Computed properties of In5AsAlP7 (R3m)

In5AsAlP7 was built from In5GaAlP7 (R3m; itself made from InP by substitution) by replacing Ga by As.

r2SCAN: meta-GGA DFT (VASP), gave the structure
PBEsol: plane-wave DFT (VASP), relaxed for itself
PET-MAD-S 1.6: machine-learned potential, relaxed for itself

Computing times, on virtual CPUs of a shared Intel Xeon server
Method | k-points | One run
r2SCAN (VASP) | 9×9×9 | 4.7 min on 16 CPUs
PBEsol (VASP) | 9×9×9 | 2.7 min on 12 CPUs
PET-MAD-S 1.6 | n/a | under 1 s on 1 CPU
One run is the wall time to compute the 14-atom cell from scratch, at fixed geometry with those k-points, plus any analysis of its bands, orbitals and charges, which differs between methods.

The formation energy's elemental references include orthorhombic P. The density of states is a broadened average over interpolated bands, and can be 20% or more from the value at the Fermi level itself.

Trigonal, R3m (No. 160, hexagonal axes), with a = 4.192 Å, c = 67.599 Å
Al 3a (0, 0, 0.4314)
P 3a (0, 0, 0.0377), 3a (0, 0, 0.7550), 3a (0, 0, 0.4662), 3a (0, 0, 0.1834), 3a (0, 0, 0.8876), 3a (0, 0, 0.6037), 3a (0, 0, 0.3207)
As 3a (0, 0, 0.8532)
In 3a (0, 0, 0.9999), 3a (0, 0, 0.7170), 3a (0, 0, 0.1453), 3a (0, 0, 0.5659), 3a (0, 0, 0.2830)

At 0 K, PET-MAD-S 1.6 finds no imaginary vibration in a supercell of 56 atoms.

Property | r2SCAN | PBEsol | PET-MAD-S 1.6
Formation energy (eV/atom) | −0.284 | −0.153 | −0.289
Volume per atom (Å³) | 24.49 | 24.16 | 24.43
Bulk modulus (GPa) | n/a | n/a | 65
Density of states within 0.4 eV of E_F (states/eV per atom) | 0.14 | 0.15 | n/a

It has no band gap in r2SCAN, and the states at the Fermi level are mainly In s, P s and P p.